Crystal record: In6AsPS4 (C2/m)

This crystal was built from Sc3AsS2 (P-3m1) by replacing 50% of the As by P in an ordered pattern, then replacing Sc by In.

How was it computed?
r2SCAN: meta-GGA DFT, gave the structure
HSE06: hybrid DFT, relaxed for itself
PBEsol: plane-wave DFT, relaxed for itself

Computing times, on virtual CPUs of a shared AMD EPYC server
Method | k-points | One run
r2SCAN | 9×6×9 | 2.1 min on 2 CPUs
PBEsol | 9×6×9 | 79 s on 2 CPUs
r2SCAN+SOC | 9×6×9 | 92 s on 8 CPUs
HSE06 | 9×6×9 | 1.9 min on 16 CPUs
One run is the wall time to compute the 12-atom cell from scratch, at fixed geometry with those k-points, plus any analysis of its bands, orbitals and charges, which differs between methods.

The formation energy's elemental references include orthorhombic P and the S8 molecule. HSE06 tends to make a metal's bands too wide and its moments too large, so a GGA is often nearer to measurement. The density of states is a broadened average over interpolated bands, and can be 20% or more from the value at the Fermi level itself.

Where are the atoms?
The crystal is monoclinic, C2/m (No. 12), with a = 20.469 Å, b = 3.972 Å, c = 6.884 Å, β = 109.6°. Its sites are S 4i (0.8337, 0, 0.166), 4i (0.6659, 0, 0.332); In 4i (0.2508, 0, 0.248), 4i (0.0800, 0, 0.407), 4i (0.4215, 0, 0.082); P 2a (0, 0, 0); As 2d (0, 1/2, 1/2).

What does the calculation predict?
Property | Method and value
Formation energy (eV/atom) | r2SCAN gives −0.468, HSE06 gives −0.357, PBEsol gives −0.369
Volume per atom (Å³) | r2SCAN gives 21.97, HSE06 gives 22.46, PBEsol gives 21.46
Bulk modulus (GPa) | PBEsol gives 72
Density of states within 0.4 eV of E_F (states/eV per atom) | r2SCAN gives 0.27, HSE06 gives 0.16, PBEsol gives 0.27
Shear modulus (GPa) | PBEsol gives 32

It has no band gap in r2SCAN, and the states at the Fermi level are mainly In s and S p. It has none in HSE06 either.

What is known of its stability?
At 0 K, r2SCAN finds no imaginary vibration at the zone centre, though the machine-learned potential PET-MAD-S 1.6 finds it unstable, with imaginary vibration in a supercell of 48 atoms (down to 28i cm⁻¹).